Relaxed structures: CrAsBr

The amount of Si in CrAsBr was varied, by putting it in place of one As atom (site 2 of 2) in cells of 48 and 12 atoms. In each cell the atoms and the lattice relaxed.

Si substituting for As (site 2 of 2) in CrAsBr (R3m), 6.25% Si, spin-polarized, relaxed in PBEsol (Quantum ESPRESSO):
{"group": "R3m", "cell": {"a": 14.202, "c": 17.063}, "sites": [["As", "9b", 0.0005, 0.5002, 0.7426], ["As", "9b", 0.0866, 0.1731, 0.4193], ["As", "9b", 0.1592, 0.0796, 0.0859], ["As", "18c", 0.0875, 0.4145, 0.4191], ["Br", "3a", 0, 0, 0.248], ["Br", "9b", 0.0867, 0.1734, 0.9158], ["Br", "9b", 0.1582, 0.0791, 0.584], ["Br", "9b", 0.169, 0.338, 0.5791], ["Br", "18c", 0.0865, 0.4133, 0.9161], ["Cr", "3a", 0, 0, 0.4751], ["Cr", "9b", 0.0903, 0.1806, 0.6755], ["Cr", "9b", 0.1613, 0.0806, 0.3445], ["Cr", "9b", 0.1672, 0.3344, 0.8094], ["Cr", "18c", 0.0869, 0.4141, 0.678], ["Si", "3a", 0, 0, 0.7291]]}

Si substituting for As (site 2 of 2) in CrAsBr (R3m), 25% Si, spin-polarized, relaxed in PBEsol (Quantum ESPRESSO):
{"group": "R3m", "cell": {"a": 7.073, "c": 17.082}, "sites": [["As", "9b", 0.0157, 0.5079, 0.7533], ["Br", "3a", 0, 0, 0.2441], ["Br", "9b", 0.0155, 0.5077, 0.2509], ["Cr", "3a", 0, 0, 0.4768], ["Cr", "9b", 0.0231, 0.5116, 0.0101], ["Si", "3a", 0, 0, 0.7362]]}
